Relaxed structures: ReRh2

Biaxial strain was applied to ReRh2 in the (010) plane. Positive strain is tensile. Indices refer to the conventional cell of the ordered crystal (Cmcm). On the hexagonal axes of the simpler crystal in which Rh and Re aren't told apart, (010) is of the type {10-10}. The atoms and the rest of the lattice relaxed, so that the only stress is the imposed one.

ReRh2 (Cmcm), relaxed in LDA (VASP):
{"group": "Cmcm", "cell": {"a": 2.683, "b": 14.07, "c": 4.302}, "sites": [["Re", "4c", 0, 0.1131, 0.75], ["Rh", "4c", 0, 0.2233, 0.25], ["Rh", "4c", 0, 0.4465, 0.75]]}

ReRh2 (Cmcm), relaxed in BEEF-vdW (VASP):
{"group": "Cmcm", "cell": {"a": 2.729, "b": 14.331, "c": 4.386}, "sites": [["Re", "4c", 0, 0.1132, 0.75], ["Rh", "4c", 0, 0.2233, 0.25], ["Rh", "4c", 0, 0.4467, 0.75]]}

ReRh2 (Cmcm), relaxed in r2SCAN+SOC (our DFT code):
{"group": "Cmcm", "cell": {"a": 2.705, "b": 14.19, "c": 4.341}, "sites": [["Re", "4c", 0, 0.1133, 0.75], ["Rh", "4c", 0, 0.2235, 0.25], ["Rh", "4c", 0, 0.4466, 0.75]]}

ReRh2 (Cmcm), -2% biaxial strain in the (010) plane, relaxed in r2SCAN (our DFT code):
{"group": "Cmcm", "cell": {"a": 2.649, "b": 14.399, "c": 4.254}, "sites": [["Re", "4c", 0, 0.1139, 0.75], ["Rh", "4c", 0, 0.2224, 0.25], ["Rh", "4c", 0, 0.447, 0.75]]}

ReRh2 (Cmcm), -2% biaxial strain in the (010) plane, relaxed in PBEsol (our DFT code):
{"group": "Cmcm", "cell": {"a": 2.641, "b": 14.331, "c": 4.234}, "sites": [["Re", "4c", 0, 0.1137, 0.75], ["Rh", "4c", 0, 0.2225, 0.25], ["Rh", "4c", 0, 0.4469, 0.75]]}

ReRh2 (Cmcm), -2% biaxial strain in the (010) plane, relaxed in BEEF-vdW (VASP):
{"group": "Cmcm", "cell": {"a": 2.675, "b": 14.536, "c": 4.298}, "sites": [["Re", "4c", 0, 0.1139, 0.75], ["Rh", "4c", 0, 0.2223, 0.25], ["Rh", "4c", 0, 0.447, 0.75]]}

ReRh2 (Cmcm), -2% biaxial strain in the (010) plane, relaxed in r2SCAN+SOC (our DFT code):
{"group": "Cmcm", "cell": {"a": 2.651, "b": 14.397, "c": 4.255}, "sites": [["Re", "4c", 0, 0.1139, 0.75], ["Rh", "4c", 0, 0.2224, 0.25], ["Rh", "4c", 0, 0.4469, 0.75]]}

ReRh2 (Cmcm), -2% biaxial strain in the (010) plane, relaxed in HSE06 (our DFT code):
{"group": "Cmcm", "cell": {"a": 2.638, "b": 14.312, "c": 4.223}, "sites": [["Re", "4c", 0, 0.1139, 0.75], ["Rh", "4c", 0, 0.2233, 0.25], ["Rh", "4c", 0, 0.4466, 0.75]]}

ReRh2 (Cmcm), -1% biaxial strain in the (010) plane, relaxed in r2SCAN (our DFT code):
{"group": "Cmcm", "cell": {"a": 2.676, "b": 14.291, "c": 4.297}, "sites": [["Re", "4c", 0, 0.1135, 0.75], ["Rh", "4c", 0, 0.2229, 0.25], ["Rh", "4c", 0, 0.4468, 0.75]]}

ReRh2 (Cmcm), -1% biaxial strain in the (010) plane, relaxed in PBEsol (our DFT code):
{"group": "Cmcm", "cell": {"a": 2.668, "b": 14.225, "c": 4.278}, "sites": [["Re", "4c", 0, 0.1134, 0.75], ["Rh", "4c", 0, 0.223, 0.25], ["Rh", "4c", 0, 0.4467, 0.75]]}

ReRh2 (Cmcm), -1% biaxial strain in the (010) plane, relaxed in BEEF-vdW (VASP):
{"group": "Cmcm", "cell": {"a": 2.702, "b": 14.43, "c": 4.342}, "sites": [["Re", "4c", 0, 0.1135, 0.75], ["Rh", "4c", 0, 0.2228, 0.25], ["Rh", "4c", 0, 0.4468, 0.75]]}

ReRh2 (Cmcm), -1% biaxial strain in the (010) plane, relaxed in r2SCAN+SOC (our DFT code):
{"group": "Cmcm", "cell": {"a": 2.678, "b": 14.29, "c": 4.298}, "sites": [["Re", "4c", 0, 0.1136, 0.75], ["Rh", "4c", 0, 0.223, 0.25], ["Rh", "4c", 0, 0.4467, 0.75]]}

ReRh2 (Cmcm), -1% biaxial strain in the (010) plane, relaxed in HSE06 (our DFT code):
{"group": "Cmcm", "cell": {"a": 2.665, "b": 14.209, "c": 4.266}, "sites": [["Re", "4c", 0, 0.1136, 0.75], ["Rh", "4c", 0, 0.2237, 0.25], ["Rh", "4c", 0, 0.4465, 0.75]]}

ReRh2 (Cmcm), +1% biaxial strain in the (010) plane, relaxed in r2SCAN (our DFT code):
{"group": "Cmcm", "cell": {"a": 2.73, "b": 14.097, "c": 4.384}, "sites": [["Re", "4c", 0, 0.113, 0.75], ["Rh", "4c", 0, 0.2238, 0.25], ["Rh", "4c", 0, 0.4466, 0.75]]}

ReRh2 (Cmcm), +1% biaxial strain in the (010) plane, relaxed in PBEsol (our DFT code):
{"group": "Cmcm", "cell": {"a": 2.722, "b": 14.033, "c": 4.364}, "sites": [["Re", "4c", 0, 0.1128, 0.75], ["Rh", "4c", 0, 0.2239, 0.25], ["Rh", "4c", 0, 0.4464, 0.75]]}

ReRh2 (Cmcm), +1% biaxial strain in the (010) plane, relaxed in BEEF-vdW (VASP):
{"group": "Cmcm", "cell": {"a": 2.756, "b": 14.237, "c": 4.429}, "sites": [["Re", "4c", 0, 0.1129, 0.75], ["Rh", "4c", 0, 0.2238, 0.25], ["Rh", "4c", 0, 0.4465, 0.75]]}

ReRh2 (Cmcm), +1% biaxial strain in the (010) plane, relaxed in r2SCAN+SOC (our DFT code):
{"group": "Cmcm", "cell": {"a": 2.732, "b": 14.095, "c": 4.385}, "sites": [["Re", "4c", 0, 0.113, 0.75], ["Rh", "4c", 0, 0.2239, 0.25], ["Rh", "4c", 0, 0.4464, 0.75]]}

ReRh2 (Cmcm), +1% biaxial strain in the (010) plane, relaxed in HSE06 (our DFT code):
{"group": "Cmcm", "cell": {"a": 2.719, "b": 14.021, "c": 4.352}, "sites": [["Re", "4c", 0, 0.1131, 0.75], ["Rh", "4c", 0, 0.2244, 0.25], ["Rh", "4c", 0, 0.4465, 0.75]]}

ReRh2 (Cmcm), +2% biaxial strain in the (010) plane, relaxed in r2SCAN (our DFT code):
{"group": "Cmcm", "cell": {"a": 2.757, "b": 14.007, "c": 4.428}, "sites": [["Re", "4c", 0, 0.1127, 0.75], ["Rh", "4c", 0, 0.2243, 0.25], ["Rh", "4c", 0, 0.4465, 0.75]]}

ReRh2 (Cmcm), +2% biaxial strain in the (010) plane, relaxed in PBEsol (our DFT code):
{"group": "Cmcm", "cell": {"a": 2.749, "b": 13.943, "c": 4.407}, "sites": [["Re", "4c", 0, 0.1126, 0.75], ["Rh", "4c", 0, 0.2243, 0.25], ["Rh", "4c", 0, 0.4463, 0.75]]}

ReRh2 (Cmcm), +2% biaxial strain in the (010) plane, relaxed in LDA (VASP):
{"group": "Cmcm", "cell": {"a": 2.737, "b": 13.882, "c": 4.388}, "sites": [["Re", "4c", 0, 0.1126, 0.75], ["Rh", "4c", 0, 0.2241, 0.25], ["Rh", "4c", 0, 0.4462, 0.75]]}

ReRh2 (Cmcm), +2% biaxial strain in the (010) plane, relaxed in BEEF-vdW (VASP):
{"group": "Cmcm", "cell": {"a": 2.784, "b": 14.148, "c": 4.473}, "sites": [["Re", "4c", 0, 0.1127, 0.75], ["Rh", "4c", 0, 0.2243, 0.25], ["Rh", "4c", 0, 0.4464, 0.75]]}

ReRh2 (Cmcm), +2% biaxial strain in the (010) plane, relaxed in r2SCAN+SOC (our DFT code):
{"group": "Cmcm", "cell": {"a": 2.759, "b": 14.004, "c": 4.428}, "sites": [["Re", "4c", 0, 0.1127, 0.75], ["Rh", "4c", 0, 0.2244, 0.25], ["Rh", "4c", 0, 0.4463, 0.75]]}

ReRh2 (Cmcm), +2% biaxial strain in the (010) plane, relaxed in HSE06 (our DFT code):
{"group": "Cmcm", "cell": {"a": 2.746, "b": 13.934, "c": 4.395}, "sites": [["Re", "4c", 0, 0.1129, 0.75], ["Rh", "4c", 0, 0.2248, 0.25], ["Rh", "4c", 0, 0.4464, 0.75]]}

ReRh2 (Cmcm), +2% biaxial strain in the (010) plane, other dimensions held, relaxed in r2SCAN (our DFT code):
{"group": "Cmcm", "cell": {"a": 2.757, "b": 14.192, "c": 4.428}, "sites": [["Re", "4c", 0, 0.113, 0.75], ["Rh", "4c", 0, 0.2242, 0.25], ["Rh", "4c", 0, 0.4466, 0.75]]}

ReRh2 (Cmcm), +2% biaxial strain in the (010) plane, other dimensions held, relaxed in PBEsol (our DFT code):
{"group": "Cmcm", "cell": {"a": 2.749, "b": 14.126, "c": 4.407}, "sites": [["Re", "4c", 0, 0.1128, 0.75], ["Rh", "4c", 0, 0.2242, 0.25], ["Rh", "4c", 0, 0.4465, 0.75]]}

ReRh2 (Cmcm), +2% biaxial strain in the (010) plane, other dimensions held, relaxed in BEEF-vdW (VASP):
{"group": "Cmcm", "cell": {"a": 2.784, "b": 14.331, "c": 4.473}, "sites": [["Re", "4c", 0, 0.1129, 0.75], ["Rh", "4c", 0, 0.2242, 0.25], ["Rh", "4c", 0, 0.4466, 0.75]]}

ReRh2 (Cmcm), +2% biaxial strain in the (010) plane, other dimensions held, relaxed in r2SCAN+SOC (our DFT code):
{"group": "Cmcm", "cell": {"a": 2.759, "b": 14.19, "c": 4.428}, "sites": [["Re", "4c", 0, 0.113, 0.75], ["Rh", "4c", 0, 0.2243, 0.25], ["Rh", "4c", 0, 0.4465, 0.75]]}

ReRh2 (Cmcm), +2% biaxial strain in the (010) plane, other dimensions held, relaxed in HSE06 (our DFT code):
{"group": "Cmcm", "cell": {"a": 2.746, "b": 14.11, "c": 4.395}, "sites": [["Re", "4c", 0, 0.1132, 0.75], ["Rh", "4c", 0, 0.2247, 0.25], ["Rh", "4c", 0, 0.4466, 0.75]]}
